Trigonal Cs4V2Ga7 from first principles

The starting structure is that of Cs4Au7Sn2 (R-3m), with Sn replaced by V, and Au replaced by Ga.

VASP relaxed the atoms and the lattice in PBE, with PBE PAW potentials (V_pv, Ga_d, Cs_sv), a 520 eV cutoff, Gaussian smearing of 0.1 eV and 5×5×5 k-points along the computed cell's own vectors. The spins are collinear and spin–orbit coupling is left out, so no moment has an orbital part. An atom's moment is the part within a sphere round it, so the atoms' moments needn't add up to the cell's. In a test, such moments on V to Ni lay typically 0.2 to 0.4 μB from measured ordered moments. In a test, a search of spin orders like the one below ended with antiparallel spins for three in four known antiferromagnets, and with parallel ones for seven in eight ferromagnets.

Computing times, on virtual CPUs of a shared server
Method | k-points | Work | Runs | Total CPU time
PBE (VASP) | 5×5×5 | 1 cell of 13 atoms, relaxed | 7 | 19 h
A total includes any relaxation, mostly from another method's geometry, and further runs for band edges, spin states, other properties or references, whose cells and meshes can differ.

The PBE formation energy is against the pure elements, each relaxed by the same method, and has no fitted corrections. In a test on known compounds, such values lay typically 0.05 eV per atom from measured enthalpies, and over 0.18 in one case of ten.

The crystal is trigonal, R-3m (No. 166, hexagonal axes), with a = 6.785 Å, c = 30.208 Å. These and the sites are of the conventional cell, and the computed one has 13 atoms.

Element | Site | Position | Spin moment in PBE (μB)
V | 6c | 0, 0, 0.4508 | 2.57
Ga | 18h | 0.1346, 0.2692, 0.0777 | −0.02
Ga | 3a | 0, 0, 0 | −0.04
Cs | 6c | 0, 0, 0.1911 | 0.02
Cs | 6c | 0, 0, 0.3170 | −0.01

Property | Method and value
Net spin moment of the 13-atom cell | PBE gives 6.36 μB
Formation energy | PBE gives 0.248 eV/atom
Volume | PBE gives 30.88 Å³ per atom

In PBE the state given has parallel spins, and no gap or one of under 0.1 eV. Its spins started with sizes of 2.5 μB on V. The crystal was first relaxed from a start with parallel spins, and two other patterns of signs were then tried at that geometry. The first state is the one given. The nearest other had antiparallel spins that cancel, and lay 30 meV per atom of V above it. An order that wasn't tried may lie lower. The relaxation kept the symmetry of the atoms and their starting spins. Any distortions of under 0.02 Å were then averaged out.

As the formation energy is positive, the crystal is unstable against its elements in this method.